Relaxed structures: TiSi2

In TiSi2, one Si atom in 36 (12-fold site) was replaced by Ga or Sb. All runs used one cell of 54 atoms, in which the atoms and the lattice relaxed.

Ga substituting for Si (12-fold site) in TiSi2 (Cmcm), 1 in 36, relaxed in r2SCAN:
{"group": "Amm2", "cell": {"a": 10.712, "b": 10.6, "c": 13.507}, "sites": [["Ga", "2a", 0, 0, 0.2331], ["Si", "2a", 0, 0, 0.9164], ["Si", "2b", 0.5, 0, 0.1083], ["Si", "2b", 0.5, 0, 0.4166], ["Si", "4c", 0.1658, 0, 0.1101], ["Si", "4c", 0.167, 0, 0.4161], ["Si", "4c", 0.3332, 0, 0.9165], ["Si", "4c", 0.3336, 0, 0.2248], ["Si", "4d", 0, 0.167, 0.4154], ["Si", "4d", 0, 0.1678, 0.7245], ["Si", "4e", 0.5, 0.1665, 0.917], ["Si", "4e", 0.5, 0.1667, 0.6079], ["Si", "8f", 0.1669, 0.1664, 0.9168], ["Si", "8f", 0.1669, 0.1665, 0.608], ["Si", "8f", 0.3336, 0.167, 0.4166], ["Si", "8f", 0.3339, 0.1658, 0.7248], ["Ti", "2a", 0, 0, 0.5629], ["Ti", "2b", 0.5, 0, 0.7698], ["Ti", "4c", 0.1664, 0, 0.7692], ["Ti", "4c", 0.3336, 0, 0.5634], ["Ti", "4d", 0, 0.1677, 0.0625], ["Ti", "4e", 0.5, 0.1669, 0.2697], ["Ti", "8f", 0.1703, 0.1695, 0.2698], ["Ti", "8f", 0.3336, 0.1664, 0.0637]]}

Ga substituting for Si (12-fold site) in TiSi2 (Cmcm), 1 in 36, relaxed in PBEsol:
{"group": "Amm2", "cell": {"a": 10.683, "b": 10.57, "c": 13.339}, "sites": [["Ga", "2a", 0, 0, 0.2339], ["Si", "2a", 0, 0, 0.9164], ["Si", "2b", 0.5, 0, 0.1066], ["Si", "2b", 0.5, 0, 0.4167], ["Si", "4c", 0.166, 0, 0.1082], ["Si", "4c", 0.167, 0, 0.4162], ["Si", "4c", 0.3331, 0, 0.9165], ["Si", "4c", 0.3335, 0, 0.2266], ["Si", "4d", 0, 0.167, 0.4154], ["Si", "4d", 0, 0.1677, 0.7263], ["Si", "4e", 0.5, 0.1665, 0.9171], ["Si", "4e", 0.5, 0.1667, 0.6062], ["Si", "8f", 0.1669, 0.1664, 0.9169], ["Si", "8f", 0.1669, 0.1665, 0.6063], ["Si", "8f", 0.3336, 0.167, 0.4165], ["Si", "8f", 0.3339, 0.1658, 0.7265], ["Ti", "2a", 0, 0, 0.5637], ["Ti", "2b", 0.5, 0, 0.7691], ["Ti", "4c", 0.1664, 0, 0.7686], ["Ti", "4c", 0.3336, 0, 0.5642], ["Ti", "4d", 0, 0.1677, 0.0632], ["Ti", "4e", 0.5, 0.1669, 0.269], ["Ti", "8f", 0.1701, 0.1694, 0.269], ["Ti", "8f", 0.3336, 0.1665, 0.0644]]}

Sb substituting for Si (12-fold site) in TiSi2 (Cmcm), 1 in 36, relaxed in r2SCAN:
{"group": "Amm2", "cell": {"a": 10.739, "b": 10.627, "c": 13.605}, "sites": [["Sb", "2a", 0, 0, 0.228], ["Si", "2a", 0, 0, 0.9153], ["Si", "2b", 0.5, 0, 0.1092], ["Si", "2b", 0.5, 0, 0.4168], ["Si", "4c", 0.1689, 0, 0.4192], ["Si", "4c", 0.1734, 0, 0.093], ["Si", "4c", 0.3316, 0, 0.2222], ["Si", "4c", 0.3344, 0, 0.9167], ["Si", "4d", 0, 0.1657, 0.7254], ["Si", "4d", 0, 0.1682, 0.4187], ["Si", "4e", 0.5, 0.1655, 0.6085], ["Si", "4e", 0.5, 0.1669, 0.9172], ["Si", "8f", 0.167, 0.1663, 0.6097], ["Si", "8f", 0.1679, 0.1665, 0.9172], ["Si", "8f", 0.3345, 0.1667, 0.4175], ["Si", "8f", 0.3349, 0.1652, 0.7247], ["Ti", "2a", 0, 0, 0.5638], ["Ti", "2b", 0.5, 0, 0.7707], ["Ti", "4c", 0.1674, 0, 0.7709], ["Ti", "4c", 0.3334, 0, 0.5641], ["Ti", "4d", 0, 0.1674, 0.0617], ["Ti", "4e", 0.5, 0.1666, 0.2703], ["Ti", "8f", 0.1722, 0.1718, 0.2726], ["Ti", "8f", 0.335, 0.1679, 0.0636]]}

Sb substituting for Si (12-fold site) in TiSi2 (Cmcm), 1 in 36, relaxed in PBEsol:
{"group": "Amm2", "cell": {"a": 10.71, "b": 10.593, "c": 13.43}, "sites": [["Sb", "2a", 0, 0, 0.2293], ["Si", "2a", 0, 0, 0.9151], ["Si", "2b", 0.5, 0, 0.1075], ["Si", "2b", 0.5, 0, 0.4169], ["Si", "4c", 0.1689, 0, 0.4193], ["Si", "4c", 0.1733, 0, 0.092], ["Si", "4c", 0.3317, 0, 0.2242], ["Si", "4c", 0.3345, 0, 0.9165], ["Si", "4d", 0, 0.1657, 0.7272], ["Si", "4d", 0, 0.1683, 0.4187], ["Si", "4e", 0.5, 0.1655, 0.6067], ["Si", "4e", 0.5, 0.167, 0.9172], ["Si", "8f", 0.167, 0.1663, 0.608], ["Si", "8f", 0.168, 0.1665, 0.9172], ["Si", "8f", 0.3345, 0.1667, 0.4173], ["Si", "8f", 0.335, 0.1652, 0.7264], ["Ti", "2a", 0, 0, 0.5644], ["Ti", "2b", 0.5, 0, 0.77], ["Ti", "4c", 0.1674, 0, 0.7702], ["Ti", "4c", 0.3335, 0, 0.5648], ["Ti", "4d", 0, 0.1673, 0.0626], ["Ti", "4e", 0.5, 0.1665, 0.2696], ["Ti", "8f", 0.1721, 0.1717, 0.2717], ["Ti", "8f", 0.335, 0.1679, 0.0643]]}
